InAuAs2 (P2/m)

The starting structure is a calculated one from the Alexandria database (agm003169523).

Structure relaxed by r2SCAN in our DFT code. Relaxed separately: the hybrid HSE06 (our DFT code).

Computing times, on virtual CPUs of a shared AMD EPYC server
Method | k-points | One run
r2SCAN (our DFT code) | 9×9×8 | 72 s on 1 CPU
r2SCAN (VASP) | 9×9×8 | not given
r2SCAN+SOC (our DFT code) | 9×9×8 | 82 s on 2 CPUs
HSE06 (our DFT code) | 7×7×7 | 56 s on 4 CPUs
HSE03 (our DFT code) | 7×7×7 | 52 s on 4 CPUs
One run is the wall time to compute the 4-atom cell from scratch, at fixed geometry with those k-points, plus any analysis of its bands, orbitals and charges, which differs between methods.

The plasma energy is the unscreened one, from the bands' slopes on the Fermi surface, which was sampled on a fine grid of its own, and not on the k-mesh. It is not the plasmon's energy, which is shifted by transitions between bands. Among metals that have been measured, Drude fits to optical data mostly come within 10% of such values for simple and noble metals. They are up to about 40% lower for transition metals and their compounds, and lower still for strongly correlated ones. The mean over directions is a root mean square. Spin-orbit coupling can matter with Au: in tests on metals with 5d elements, it lowered the plasma energy by 5% typically and 17% at most. The product ρλ of resistivity and mean free path follows from the Fermi surface alone, which was sampled on a fine grid of its own, and not on the k-mesh. It assumes one mean free path λ for all electrons, and gives neither ρ nor λ by itself. The smaller it is, the less resistivity a thin film's or wire's surfaces add. As a guide to real films it is rough: among metals that have been measured, fits to resistivity against thickness match it for some, and are larger for most, at times tenfold. The mean over directions is a harmonic one. Spin-orbit coupling can matter with Au: in tests on W and Pt, it raised ρλ by 10 to 25%. HSE06 tends to make a metal's bands too wide and its moments too large, so a GGA is often nearer to measurement.

data_InAuAs2
_symmetry_space_group_name_H-M 'P2/m'
_symmetry_Int_Tables_number 10
_cell_length_a 4.651
_cell_length_b 3.949
_cell_length_c 5.077
_cell_angle_alpha 90
_cell_angle_beta 105.97
_cell_angle_gamma 90
loop_
_atom_site_label
_atom_site_fract_x
_atom_site_fract_y
_atom_site_fract_z
As1 0.7372 0.5 0.1775
In1 0.5 0 0.5
Au1 0 0 0

Property | r2SCAN | HSE06
Formation energy (eV/atom) | −0.090 | −0.048
Volume per atom (Å³) | 22.41 | 22.56
Drude plasma energy (mean over directions), in eV | 5.56 | n/a
Resistivity times mean free path, ρλ (mean over directions), in 10⁻¹⁶ Ω m² | 14.9 | n/a

It has no band gap in r2SCAN. It has none in HSE06 or HSE03 either. BEEF-vdW in the program VASP disagrees on the volume per atom, giving 24.38 Å³.

At 0 K, PBEsol in our DFT code finds no imaginary vibration in a supercell of 72 atoms.